Relaxed structures: Al3GaN4

One point defect at a time was put into Al3GaN4: N vacancy (next to 4 Al and 2 Ga); N-on-Al antisite; Ga-on-Al antisite. The perfect cell has 32 atoms. Its lattice was held, and the atoms relaxed.

A neutral N-on-Al antisite in Al3GaN4 (Pm-3m), 32-atom cell, relaxed in PBEsol (VASP):
{"group": "I4mm", "cell": {"a": 8.19, "c": 8.19}, "sites": [["Al", "2a", 0, 0, 0.7563], ["Al", "4b", 0, 0.5, 0.2459], ["Al", "8d", 0, 0.2406, 0.003], ["Al", "8d", 0, 0.2681, 0.4948], ["Ga", "8c", 0.2469, 0.2469, 0.2459], ["N", "2a", 0, 0, 0.3172], ["N", "2a", 0, 0, 0.4674], ["N", "2a", 0, 0, 0.9861], ["N", "4b", 0, 0.5, 0.4952], ["N", "8c", 0.2488, 0.2488, 0.4946], ["N", "8d", 0, 0.2446, 0.738], ["N", "8d", 0, 0.2649, 0.2476]]}

A neutral Ga-on-Al antisite in Al3GaN4 (Pm-3m), 32-atom cell, relaxed in PBEsol (VASP):
{"group": "I4/mmm", "cell": {"a": 8.19, "c": 8.19}, "sites": [["Al", "2b", 0, 0, 0.5], ["Al", "4c", 0, 0.5, 0], ["Al", "16n", 0, 0.2507, 0.2507], ["Ga", "2a", 0, 0, 0], ["Ga", "8h", 0.2495, 0.2495, 0.5], ["N", "4d", 0, 0.5, 0.25], ["N", "4e", 0, 0, 0.2543], ["N", "8f", 0.25, 0.25, 0.25], ["N", "8i", 0, 0.2541, 0], ["N", "8j", 0, 0.2501, 0.5]]}
